Relaxed structures: Cu4In3GaO8

A uniaxial stress strained Cu4In3GaO8 along [100]. Positive strain is tensile. Indices refer to the conventional cell of the ordered crystal (P2/m). The atoms and the rest of the lattice relaxed, so that the only stress is the imposed one.

Cu4In3GaO8 (P2/m), +1% uniaxial strain along [100], relaxed in PBEsol (VASP):
{"group": "P2/m", "cell": {"a": 5.65, "b": 3.212, "c": 11.5, "beta": 90.24}, "sites": [["Cu", "2m", 0.3515, 0, 0.2453], ["Cu", "2n", 0.1896, 0.5, 0.7539], ["Ga", "1e", 0.5, 0.5, 0], ["In", "1a", 0, 0, 0], ["In", "1c", 0, 0, 0.5], ["In", "1h", 0.5, 0.5, 0.5], ["O", "2m", 0.3318, 0, 0.4042], ["O", "2m", 0.3528, 0, 0.0865], ["O", "2n", 0.1691, 0.5, 0.5952], ["O", "2n", 0.1908, 0.5, 0.9133]]}

Cu4In3GaO8 (P2/m), +2% uniaxial strain along [100], relaxed in PBEsol (VASP):
{"group": "P2/m", "cell": {"a": 5.706, "b": 3.203, "c": 11.476, "beta": 90.18}, "sites": [["Cu", "2m", 0.3515, 0, 0.2453], ["Cu", "2n", 0.1891, 0.5, 0.7539], ["Ga", "1e", 0.5, 0.5, 0], ["In", "1a", 0, 0, 0], ["In", "1c", 0, 0, 0.5], ["In", "1h", 0.5, 0.5, 0.5], ["O", "2m", 0.3311, 0, 0.4045], ["O", "2m", 0.3529, 0, 0.0863], ["O", "2n", 0.1698, 0.5, 0.5949], ["O", "2n", 0.1908, 0.5, 0.9135]]}

Cu4In3GaO8 (P2/m), +3% uniaxial strain along [100], relaxed in PBEsol (VASP):
{"group": "P2/m", "cell": {"a": 5.762, "b": 3.194, "c": 11.452, "beta": 90.13}, "sites": [["Cu", "2m", 0.3516, 0, 0.2454], ["Cu", "2n", 0.1886, 0.5, 0.7539], ["Ga", "1e", 0.5, 0.5, 0], ["In", "1a", 0, 0, 0], ["In", "1c", 0, 0, 0.5], ["In", "1h", 0.5, 0.5, 0.5], ["O", "2m", 0.3306, 0, 0.4048], ["O", "2m", 0.3532, 0, 0.0861], ["O", "2n", 0.1704, 0.5, 0.5946], ["O", "2n", 0.1907, 0.5, 0.9138]]}

Cu4In3GaO8 (P2/m), +3% uniaxial strain along [100], other dimensions held, relaxed in PBEsol (VASP):
{"group": "P2/m", "cell": {"a": 5.762, "b": 3.222, "c": 11.523, "beta": 90.31}, "sites": [["Cu", "2m", 0.3519, 0, 0.2455], ["Cu", "2n", 0.1887, 0.5, 0.7538], ["Ga", "1e", 0.5, 0.5, 0], ["In", "1a", 0, 0, 0], ["In", "1c", 0, 0, 0.5], ["In", "1h", 0.5, 0.5, 0.5], ["O", "2m", 0.3311, 0, 0.4048], ["O", "2m", 0.3535, 0, 0.0863], ["O", "2n", 0.1702, 0.5, 0.5945], ["O", "2n", 0.19, 0.5, 0.9137]]}
